Crystal record: HgCuAs (P4/nmm)

This crystal was built from AuCuAs (P4/nmm; itself made from Cu2As by substitution) by replacing Au by Hg.

How was it computed?
The geometry is from PBE (Quantum ESPRESSO, 50 Ry cutoff) under symmetry constraints. Values from the machine-learned potential PET-MAD-S 1.6 follow a separate relaxation.

Computing times, on virtual CPUs of a shared Intel Xeon (Granite Rapids) server
Method | k-points | One run
PBE (Quantum ESPRESSO) | 9×9×6 | 93 s on 6 CPUs
r2SCAN+SOC (our DFT code) | 9×9×6 | not given
PET-MAD-S 1.6 | n/a | 1.2 s on 1 CPU
One run is the wall time to compute the 6-atom cell from scratch, at fixed geometry with those k-points, plus any analysis of its bands, orbitals and charges, which differs between methods.

The cell's proportions changed by 31% as it relaxed. A machine-learned potential finds that this structure, once disturbed, distorts and gains at least 152 meV per atom. The density of states is a broadened average over interpolated bands, and can be 20% or more from the value at the Fermi level itself.

Where are the atoms?
The crystal is tetragonal (P4/nmm). Its primitive cell in fractional coordinates:
a, b, c = 3.934, 3.934, 7.386 Å; α, β, γ = 90°, 90°, 90°
Cu 0.5 0 0.2864
Cu 0 0.5 0.7136
As 0.5 0 0.6064
As 0 0.5 0.3936
Hg 0.5 0.5 0
Hg 0 0 0

What does the calculation predict?
Property | Method and value
Formation energy (eV/atom) | PBE gives 0.295, PET-MAD-S 1.6 gives 0.330
Volume per atom (Å³) | PBE gives 19.06, PET-MAD-S 1.6 gives 18.45
Density of states at E_F (states/eV per atom) | PBE gives 0.34

It has no band gap in PBE.

What is known of its stability?
At 0 K, PET-MAD-S 1.6 finds it unstable, with imaginary vibration at the zone centre (down to 105i cm⁻¹). In PBE it is unstable against its elements.